Relaxed structures: CoCu7

Films of CoCu7 with (010) faces were cut to different thicknesses. Each has the bulk's composition, and bare surfaces. Indices refer to the conventional cell of the ordered crystal (P21/m). On the hexagonal axes of the simpler crystal in which Co and Cu aren't told apart, (010) is of the type {11-20}. The in-plane lattice was held at the bulk's, and all atoms relaxed.

CoCu7 (P21/m), spin-polarized, relaxed in r2SCAN (doubtful):
{"group": "P2_1/m", "cell": {"a": 4.389, "b": 2.505, "c": 16.631, "beta": 90.05}, "sites": [["Co", "2e", 0.0874, 0.25, 0.8743], ["Cu", "2e", 0.0793, 0.25, 0.3753], ["Cu", "2e", 0.2492, 0.75, 0.2504], ["Cu", "2e", 0.2495, 0.75, 0.9999], ["Cu", "2e", 0.2496, 0.75, 0.5001], ["Cu", "2e", 0.2509, 0.75, 0.7493], ["Cu", "2e", 0.4149, 0.25, 0.1253], ["Cu", "2e", 0.4211, 0.25, 0.6245]]}

The (010) surface of CoCu7 (P21/m), 3.7 Å film, spin-polarized, relaxed in PBEsol:
24
Lattice="16.4748 0.0001 0 -0.0034 4.3754 0 0 0 15.4841" pbc="T T F"
Cu 0.031 1.096 6.549
Cu 4.089 1.075 6.539
Cu 8.218 1.065 6.548
Cu 2.077 2.521 6.54
Cu 6.154 4.024 6.549
Cu 12.365 1.094 6.555
Cu 10.278 2.491 6.55
Co 14.433 4.117 6.684
Co 2.071 0.344 7.742
Cu 10.285 0.31 7.742
Cu 6.153 1.83 7.742
Cu 14.437 1.931 7.742
Cu 0.066 3.294 7.742
Cu 4.102 3.284 7.742
Cu 8.211 3.256 7.742
Cu 12.321 3.271 7.742
Co 14.433 4.117 8.801
Cu 0.031 1.096 8.935
Cu 4.089 1.075 8.946
Cu 8.218 1.065 8.936
Cu 12.365 1.094 8.929
Cu 2.077 2.521 8.944
Cu 10.278 2.491 8.934
Cu 6.154 4.024 8.935

The (010) surface of CoCu7 (P21/m), 3.7 Å film, spin-polarized, relaxed in r2SCAN:
24
Lattice="16.6316 0.0133 0 0.0001 4.3893 0 0 0 15.4841" pbc="T T F"
Cu 0.012 1.127 6.546
Cu 4.17 1.103 6.54
Cu 8.307 1.088 6.544
Cu 2.101 2.502 6.531
Cu 6.228 4.057 6.546
Cu 12.449 1.097 6.554
Cu 10.378 2.513 6.55
Co 14.573 4.11 6.595
Co 2.085 0.309 7.742
Cu 10.373 0.324 7.742
Cu 6.239 1.862 7.742
Cu 14.541 1.905 7.742
Cu 0.041 3.31 7.742
Cu 4.156 3.3 7.742
Cu 8.299 3.289 7.742
Cu 12.451 3.297 7.742
Cu 0.012 1.127 8.939
Cu 4.17 1.103 8.944
Cu 8.307 1.088 8.94
Cu 12.449 1.097 8.93
Cu 10.378 2.513 8.934
Cu 6.228 4.057 8.939
Co 14.573 4.11 8.89
Cu 2.101 2.502 8.953

The (010) surface of CoCu7 (P21/m), 5.0 Å film, spin-polarized, relaxed in PBEsol:
32
Lattice="16.4748 0.0001 0 -0.0034 4.3754 0 0 0 16.7262" pbc="T T F"
Cu 0.056 1.073 6.605
Cu 4.089 1.055 6.624
Cu 8.209 1.094 6.575
Cu 12.355 1.112 6.558
Cu 2.084 2.463 6.602
Cu 10.265 2.515 6.559
Cu 6.159 4.042 6.6
Co 14.427 4.132 6.724
Cu 14.425 1.922 7.647
Cu 12.322 3.293 7.625
Cu 10.287 0.354 7.653
Cu 6.172 1.836 7.7
Cu 0.046 3.273 7.655
Cu 4.111 3.261 7.704
Cu 8.224 3.286 7.674
Co 2.069 0.293 7.804
Co 14.402 4.082 8.922
Cu 12.361 1.115 9.022
Cu 10.299 2.54 9.026
Cu 4.15 1.082 9.101
Cu 8.247 1.09 9.052
Cu 16.426 1.103 9.071
Cu 2.046 2.454 9.079
Cu 6.185 4.022 9.073
Co 2.044 0.243 10.002
Cu 10.312 0.334 10.126
Cu 14.387 1.912 10.124
Cu 12.382 3.321 10.103
Cu 16.415 3.302 10.121
Cu 6.206 1.861 10.167
Cu 4.117 3.263 10.168
Cu 8.262 3.281 10.152

The (010) surface of CoCu7 (P21/m), 6.2 Å film, spin-polarized, relaxed in PBEsol:
40
Lattice="16.4748 0.0001 0 -0.0034 4.3754 0 0 0 17.9682" pbc="T T F"
Cu 0.058 1.077 6.57
Cu 4.071 1.058 6.555
Cu 8.224 1.084 6.552
Cu 12.361 1.109 6.567
Cu 2.071 2.495 6.566
Cu 10.282 2.511 6.561
Cu 6.162 4.038 6.558
Co 14.432 4.142 6.752
Cu 10.289 0.345 7.698
Cu 6.167 1.825 7.693
Cu 14.428 1.92 7.709
Cu 0.036 3.278 7.695
Cu 4.11 3.266 7.688
Cu 8.222 3.273 7.689
Cu 12.333 3.29 7.697
Co 2.069 0.318 7.807
Cu 4.137 1.081 8.984
Cu 8.222 1.075 8.984
Cu 12.36 1.101 8.984
Cu 16.451 1.081 8.984
Cu 2.067 2.516 8.984
Cu 10.274 2.556 8.984
Cu 6.168 3.974 8.984
Co 14.401 4.045 8.984
Co 2.069 0.318 10.161
Cu 10.289 0.345 10.27
Cu 6.167 1.825 10.275
Cu 14.428 1.92 10.259
Cu 0.036 3.278 10.273
Cu 4.11 3.266 10.28
Cu 8.222 3.273 10.28
Cu 12.333 3.29 10.272
Co 14.432 4.142 11.216
Cu 0.058 1.077 11.398
Cu 4.071 1.058 11.413
Cu 8.224 1.084 11.416
Cu 12.361 1.109 11.401
Cu 2.071 2.495 11.402
Cu 10.282 2.511 11.408
Cu 6.162 4.038 11.411

The (010) surface of CoCu7 (P21/m), 6.2 Å film, spin-polarized, relaxed in r2SCAN (doubtful):
40
Lattice="16.6316 0.0133 0 0.0001 4.3893 0 0 0 17.9682" pbc="T T F"
Cu 4.154 1.113 6.533
Cu 8.306 1.103 6.549
Cu 0.029 1.088 6.553
Cu 12.455 1.104 6.561
Cu 2.092 2.505 6.553
Cu 10.379 2.523 6.56
Cu 6.239 4.067 6.556
Co 14.551 4.085 6.629
Cu 10.376 0.349 7.695
Cu 6.233 1.853 7.688
Cu 14.551 1.853 7.708
Cu 0.026 3.291 7.687
Cu 4.161 3.315 7.676
Cu 8.305 3.297 7.685
Cu 12.451 3.294 7.695
Co 2.097 0.37 7.776
Cu 0 1.109 8.984
Cu 4.185 1.123 8.984
Cu 8.306 1.102 8.984
Cu 12.464 1.094 8.984
Cu 2.101 2.572 8.984
Cu 10.381 2.574 8.984
Cu 6.237 4.014 8.984
Co 14.564 3.987 8.984
Co 2.097 0.37 10.192
Cu 10.376 0.349 10.273
Cu 6.233 1.853 10.281
Cu 14.551 1.853 10.26
Cu 0.026 3.291 10.281
Cu 4.161 3.315 10.292
Cu 8.305 3.297 10.283
Cu 12.451 3.294 10.273
Co 14.551 4.085 11.339
Cu 0.029 1.088 11.416
Cu 4.154 1.113 11.435
Cu 8.306 1.103 11.419
Cu 12.455 1.104 11.407
Cu 2.092 2.505 11.415
Cu 10.379 2.523 11.408
Cu 6.239 4.067 11.412
